Relaxed structures: GeSi3

In GeSi3, every Ge atom was replaced by C or Sn. Each began in the structure of GeSi3, and the atoms and the lattice relaxed within its symmetry.

GeSi3 (Cmcm), relaxed in r2SCAN (VASP):
{"group": "Cmcm", "cell": {"a": 7.765, "b": 10.98, "c": 3.883}, "sites": [["Ge", "4c", 0, 0.1877, 0.25], ["Si", "4c", 0, 0.3152, 0.75], ["Si", "8g", 0.2472, 0.4388, 0.75]]}

CSi3 (Cmcm), relaxed in PBEsol (VASP):
{"group": "Cmcm", "cell": {"a": 7.114, "b": 10.047, "c": 3.27}, "sites": [["C", "4c", 0, 0.1873, 0.25], ["Si", "4c", 0, 0.2918, 0.75], ["Si", "8g", 0.2222, 0.0813, 0.25]]}

SnSi3 (Cmcm), relaxed in r2SCAN (VASP):
{"group": "Cmcm", "cell": {"a": 8.095, "b": 11.47, "c": 4.033}, "sites": [["Si", "4c", 0, 0.3257, 0.75], ["Si", "8g", 0.2375, 0.4432, 0.75], ["Sn", "4c", 0, 0.188, 0.25]]}

SnSi3 (Cmcm), relaxed in PBEsol (VASP):
{"group": "Cmcm", "cell": {"a": 8.079, "b": 11.439, "c": 4.026}, "sites": [["Si", "4c", 0, 0.3257, 0.75], ["Si", "8g", 0.2379, 0.4433, 0.75], ["Sn", "4c", 0, 0.188, 0.25]]}

SnSi3 (Cmcm), held on the lattice of GeSi3, relaxed in r2SCAN (VASP):
{"group": "Cmcm", "cell": {"a": 7.766, "b": 10.97, "c": 3.886}, "sites": [["Si", "4c", 0, 0.326, 0.75], ["Si", "8g", 0.2389, 0.4439, 0.75], ["Sn", "4c", 0, 0.1879, 0.25]]}

SnSi3 (Cmcm), held on the lattice of GeSi3, relaxed in PBEsol (VASP):
{"group": "Cmcm", "cell": {"a": 7.76, "b": 10.957, "c": 3.884}, "sites": [["Si", "4c", 0, 0.3265, 0.75], ["Si", "8g", 0.2398, 0.444, 0.75], ["Sn", "4c", 0, 0.1884, 0.25]]}
